Relaxed structures: RbGeI3

Biaxial strain was applied to RbGeI3 in the (10-10) plane. Positive strain is tensile. The atoms and the rest of the lattice relaxed, so that the only stress is the imposed one.

RbGeI3 (R3m), unstable to distortion according to a learned potential, relaxed in vdW-DF-cx (SIESTA) (doubtful: the k-mesh, or the interpolation on it, may be too coarse):
{"group": "R3m", "cell": {"a": 8.326, "c": 10.243}, "sites": [["Ge", "3a", 0, 0, 0.5218], ["I", "9b", 0.0013, 0.5006, 0.0099], ["Rb", "3a", 0, 0, 0.0106]]}

RbGeI3 (R3m), -3% biaxial strain in the (10-10) plane, relaxed in PBEsol (GPAW) (doubtful):
{"group": "Cm", "cell": {"a": 8.207, "b": 7.966, "c": 5.808, "beta": 93.13}, "sites": [["Ge", "2a", 0.49, 0, 0.4826], ["I", "2a", 0.4864, 0, 0.9885], ["I", "4b", 0.237, 0.2494, 0.4896], ["Rb", "2a", 0.4876, 0.5, 0.9876]]}

RbGeI3 (R3m), -3% biaxial strain in the (10-10) plane, relaxed in vdW-DF-cx (SIESTA) (doubtful: the k-mesh, or the interpolation on it, may be too coarse):
{"group": "Cm", "cell": {"a": 8.357, "b": 8.075, "c": 5.927, "beta": 93.24}, "sites": [["Ge", "2a", 0.4996, 0, 0.4653], ["I", "2a", 0.4817, 0, 0.9896], ["I", "4b", 0.2347, 0.2471, 0.497], ["Rb", "2a", 0.4873, 0.5, 0.9889]]}

RbGeI3 (R3m), -1.5% biaxial strain in the (10-10) plane, relaxed in PBEsol (GPAW) (doubtful: the k-mesh, or the interpolation on it, may be too coarse):
{"group": "Cm", "cell": {"a": 8.218, "b": 8.09, "c": 5.806, "beta": 91.43}, "sites": [["Ge", "2a", 0.4885, 0, 0.4863], ["I", "2a", 0.4872, 0, 0.988], ["I", "4b", 0.2373, 0.2499, 0.4883], ["Rb", "2a", 0.4878, 0.5, 0.9871]]}

RbGeI3 (R3m), -1.5% biaxial strain in the (10-10) plane, relaxed in rSCAN (VASP) (doubtful: the k-mesh, or the interpolation on it, may be too coarse):
{"group": "Cm", "cell": {"a": 8.71, "b": 8.205, "c": 6.02, "beta": 92.54}, "sites": [["Ge", "2a", 0.035, 0.5, 0.463], ["I", "2a", 0.4987, 0, 0.0051], ["I", "4b", 0.245, 0.2502, 0.5008], ["Rb", "2a", 0.0384, 0, 0.9681]]}

RbGeI3 (R3m), -1.5% biaxial strain in the (10-10) plane, relaxed in vdW-DF-cx (SIESTA) (doubtful: the k-mesh, or the interpolation on it, may be too coarse):
{"group": "Cm", "cell": {"a": 8.344, "b": 8.2, "c": 5.887, "beta": 91.07}, "sites": [["Ge", "2a", 0.4893, 0, 0.485], ["I", "2a", 0.4872, 0, 0.9877], ["I", "4b", 0.2373, 0.2497, 0.4886], ["Rb", "2a", 0.487, 0.5, 0.9881]]}

RbGeI3 (R3m), +1.5% biaxial strain in the (10-10) plane, relaxed in PBEsol (GPAW) (doubtful: the k-mesh, or the interpolation on it, may be too coarse):
{"group": "Cm", "cell": {"a": 8.257, "b": 8.336, "c": 5.828, "beta": 91.69}, "sites": [["Ge", "2a", 0.0261, 0.5, 0.4747], ["I", "2a", 0.0046, 0.5, 0.9917], ["I", "4b", 0.2574, 0.2502, 0.4946], ["Rb", "2a", 0.0165, 0, 0.9823]]}

RbGeI3 (R3m), +1.5% biaxial strain in the (10-10) plane, relaxed in rSCAN (VASP) (doubtful: the k-mesh, or the interpolation on it, may be too coarse):
{"group": "Cm", "cell": {"a": 8.792, "b": 8.455, "c": 6.071, "beta": 95.28}, "sites": [["Ge", "2a", 0.037, 0.5, 0.4639], ["I", "2a", 0.4933, 0, 0.0109], ["I", "4b", 0.2431, 0.2545, 0.5084], ["Rb", "2a", 0.0455, 0, 0.9463]]}

RbGeI3 (R3m), +1.5% biaxial strain in the (10-10) plane, relaxed in vdW-DF-cx (SIESTA) (doubtful: the k-mesh, or the interpolation on it, may be too coarse):
{"group": "Cm", "cell": {"a": 8.399, "b": 8.45, "c": 5.913, "beta": 91.89}, "sites": [["Ge", "2a", 0.0309, 0.5, 0.4698], ["I", "2a", 0.0044, 0.5, 0.9898], ["I", "4b", 0.2585, 0.2496, 0.4942], ["Rb", "2a", 0.0097, 0, 0.99]]}

RbGeI3 (R3m), +3% biaxial strain in the (10-10) plane, relaxed in PBEsol (GPAW) (doubtful: the k-mesh, or the interpolation on it, may be too coarse):
{"group": "Cm", "cell": {"a": 8.293, "b": 8.459, "c": 5.843, "beta": 93.08}, "sites": [["Ge", "2a", 0.0282, 0.5, 0.475], ["I", "2a", 0.4994, 0, 0.9964], ["I", "4b", 0.2542, 0.2521, 0.5009], ["Rb", "2a", 0.0262, 0, 0.9649]]}

RbGeI3 (R3m), +3% biaxial strain in the (10-10) plane, relaxed in rSCAN (VASP) (doubtful: the k-mesh, or the interpolation on it, may be too coarse):
{"group": "Cm", "cell": {"a": 8.827, "b": 8.58, "c": 6.11, "beta": 96.62}, "sites": [["Ge", "2a", 0.0372, 0.5, 0.465], ["I", "2a", 0.4912, 0, 0.015], ["I", "4b", 0.243, 0.2576, 0.5136], ["Rb", "2a", 0.0477, 0, 0.9307]]}

RbGeI3 (R3m), +3% biaxial strain in the (10-10) plane, relaxed in vdW-DF-cx (SIESTA) (doubtful: the k-mesh, or the interpolation on it, may be too coarse):
{"group": "Cm", "cell": {"a": 8.432, "b": 8.575, "c": 5.93, "beta": 93.31}, "sites": [["Ge", "2a", 0.0338, 0.5, 0.4671], ["I", "2a", 0.0004, 0.5, 0.9907], ["I", "4b", 0.2577, 0.2519, 0.4964], ["Rb", "2a", 0.0124, 0, 0.9873]]}

RbGeI3 (R3m), +3% biaxial strain in the (10-10) plane, other dimensions held, relaxed in PBEsol (GPAW) (doubtful: the k-mesh, or the interpolation on it, may be too coarse):
{"group": "Cm", "cell": {"a": 8.398, "b": 8.459, "c": 5.873, "beta": 91.79}, "sites": [["Ge", "2a", 0.0294, 0.5, 0.4764], ["I", "2a", 0.4985, 0, 0.9983], ["I", "4b", 0.2519, 0.2527, 0.5003], ["Rb", "2a", 0.0303, 0, 0.9627]]}

RbGeI3 (R3m), +3% biaxial strain in the (10-10) plane, other dimensions held, relaxed in rSCAN (VASP) (doubtful: the k-mesh, or the interpolation on it, may be too coarse):
{"group": "Cm", "cell": {"a": 8.937, "b": 8.58, "c": 6.109, "beta": 95.51}, "sites": [["Ge", "2a", 0.0382, 0.5, 0.468], ["I", "2a", 0.4911, 0, 0.0173], ["I", "4b", 0.241, 0.2579, 0.5112], ["Rb", "2a", 0.0507, 0, 0.9303]]}

RbGeI3 (R3m), +3% biaxial strain in the (10-10) plane, other dimensions held, relaxed in vdW-DF-cx (SIESTA) (doubtful: the k-mesh, or the interpolation on it, may be too coarse):
{"group": "Cm", "cell": {"a": 8.538, "b": 8.575, "c": 5.962, "beta": 92.02}, "sites": [["Ge", "2a", 0.036, 0.5, 0.468], ["I", "2a", 0.0015, 0.5, 0.9922], ["I", "4b", 0.2561, 0.252, 0.4952], ["Rb", "2a", 0.0123, 0, 0.9875]]}
